Relaxed structures: La4O4SSe

Biaxial strain was applied to La4O4SSe in the (001) plane. Positive strain is tensile. Indices refer to the conventional cell of the ordered crystal (P2/m). On the hexagonal axes of the simpler crystal in which S and Se aren't told apart, (001) is of the type {10-10}. The atoms and the rest of the lattice relaxed, so that the only stress is the imposed one.

La4O4SSe (P2/m), +1.2% biaxial strain in the (001) plane, relaxed in PBEsol (VASP):
{"group": "P2/m", "cell": {"a": 6.911, "b": 4.078, "c": 7.068, "beta": 90.16}, "sites": [["La", "2m", 0.3312, 0, 0.2126], ["La", "2n", 0.1639, 0.5, 0.7818], ["O", "2m", 0.3307, 0, 0.8733], ["O", "2n", 0.1679, 0.5, 0.1243], ["S", "1c", 0, 0, 0.5], ["Se", "1h", 0.5, 0.5, 0.5]]}

La4O4SSe (P2/m), +2.4% biaxial strain in the (001) plane, relaxed in PBEsol (VASP):
{"group": "P2/m", "cell": {"a": 6.838, "b": 4.127, "c": 7.151, "beta": 90.23}, "sites": [["La", "2m", 0.3313, 0, 0.2119], ["La", "2n", 0.164, 0.5, 0.7829], ["O", "2m", 0.3289, 0, 0.8742], ["O", "2n", 0.1699, 0.5, 0.1235], ["S", "1c", 0, 0, 0.5], ["Se", "1h", 0.5, 0.5, 0.5]]}

La4O4SSe (P2/m), +3.6% biaxial strain in the (001) plane, relaxed in PBEsol (VASP):
{"group": "P2/m", "cell": {"a": 6.766, "b": 4.175, "c": 7.235, "beta": 90.25}, "sites": [["La", "2m", 0.3312, 0, 0.2112], ["La", "2n", 0.1642, 0.5, 0.784], ["O", "2m", 0.3272, 0, 0.8752], ["O", "2n", 0.1718, 0.5, 0.1228], ["S", "1c", 0, 0, 0.5], ["Se", "1h", 0.5, 0.5, 0.5]]}

La4O4SSe (P2/m), +3.6% biaxial strain in the (001) plane, other dimensions held, relaxed in PBEsol (VASP):
{"group": "P2/m", "cell": {"a": 6.985, "b": 4.175, "c": 7.235, "beta": 90.05}, "sites": [["La", "2m", 0.3312, 0, 0.2096], ["La", "2n", 0.164, 0.5, 0.7853], ["O", "2m", 0.3303, 0, 0.8764], ["O", "2n", 0.168, 0.5, 0.1222], ["S", "1c", 0, 0, 0.5], ["Se", "1h", 0.5, 0.5, 0.5]]}
